Relaxed structures: BaSrZr2O6

A uniaxial stress strained BaSrZr2O6 along [010]. Positive strain is tensile. Indices refer to the conventional cell of the ordered crystal (Amm2). On the cubic axes of the simpler crystal in which Sr and Ba aren't told apart, [010] is of the type <110>. The atoms and the rest of the lattice relaxed, so that the only stress is the imposed one.

BaSrZr2O6 (Amm2), -1.5% uniaxial strain along [010], relaxed in PBEsol (VASP):
{"group": "Amm2", "cell": {"a": 8.337, "b": 5.795, "c": 5.935}, "sites": [["Ba", "2b", 0.5, 0, 0.0012], ["O", "2a", 0, 0, 0.5209], ["O", "2b", 0.5, 0, 0.5096], ["O", "8f", 0.2437, 0.246, 0.7615], ["Sr", "2a", 0, 0, 0.9759], ["Zr", "4c", 0.2469, 0, 0.5021]]}

BaSrZr2O6 (Amm2), -0.75% uniaxial strain along [010], relaxed in PBEsol (VASP):
{"group": "Amm2", "cell": {"a": 8.327, "b": 5.839, "c": 5.916}, "sites": [["Ba", "2b", 0.5, 0, 0.0012], ["O", "2a", 0, 0, 0.5207], ["O", "2b", 0.5, 0, 0.5095], ["O", "8f", 0.2437, 0.2462, 0.7612], ["Sr", "2a", 0, 0, 0.9774], ["Zr", "4c", 0.2469, 0, 0.502]]}

BaSrZr2O6 (Amm2), +0.75% uniaxial strain along [010], relaxed in PBEsol (VASP):
{"group": "Amm2", "cell": {"a": 8.308, "b": 5.928, "c": 5.881}, "sites": [["Ba", "2b", 0.5, 0, 0.0013], ["O", "2a", 0, 0, 0.5206], ["O", "2b", 0.5, 0, 0.5096], ["O", "8f", 0.2437, 0.2468, 0.7606], ["Sr", "2a", 0, 0, 0.9802], ["Zr", "4c", 0.2469, 0, 0.5018]]}

BaSrZr2O6 (Amm2), +1.5% uniaxial strain along [010], relaxed in PBEsol (VASP):
{"group": "Amm2", "cell": {"a": 8.299, "b": 5.972, "c": 5.864}, "sites": [["Ba", "2b", 0.5, 0, 0.0014], ["O", "2a", 0, 0, 0.5206], ["O", "2b", 0.5, 0, 0.5097], ["O", "8f", 0.2437, 0.2471, 0.7603], ["Sr", "2a", 0, 0, 0.9814], ["Zr", "4c", 0.2469, 0, 0.5017]]}

BaSrZr2O6 (Amm2), +1.5% uniaxial strain along [010], other dimensions held, relaxed in PBEsol (VASP):
{"group": "Amm2", "cell": {"a": 8.317, "b": 5.972, "c": 5.898}, "sites": [["Ba", "2b", 0.5, 0, 0.0004], ["O", "2a", 0, 0, 0.5226], ["O", "2b", 0.5, 0, 0.5105], ["O", "8f", 0.2439, 0.2467, 0.7613], ["Sr", "2a", 0, 0, 0.9769], ["Zr", "4c", 0.247, 0, 0.5012]]}
